Relaxed structures: PtBiTe

Films of PtBiTe with (001) faces were cut to different thicknesses. Each has the bulk's composition, and bare surfaces. Indices refer to the conventional cell of the ordered crystal (P213). The in-plane lattice was held at the bulk's, and all atoms relaxed.

The (001) surface of PtBiTe (P213), 10.2 Å film, relaxed in PBE (VASP):
18
Lattice="6.7675 0 0 0 6.7675 0 0 0 21.5418" pbc="T T F"
Bi 2.334 5.419 6.549
Te 0.955 2.14 6.58
Pt 0.017 6.527 7.566
Pt 3.237 3.058 7.696
Te 4.208 0.536 8.102
Bi 5.897 3.958 8.15
Bi 0.949 0.909 9.929
Te 2.555 4.233 10.016
Pt 3.466 6.715 10.724
Pt 0.082 3.437 10.817
Te 5.939 5.918 11.525
Bi 4.332 2.474 11.613
Te 0.825 2.848 13.44
Bi 2.513 6.193 13.392
Pt 6.621 0.325 13.845
Pt 3.401 3.624 13.975
Te 4.339 1.244 14.961
Bi 5.718 4.733 14.993
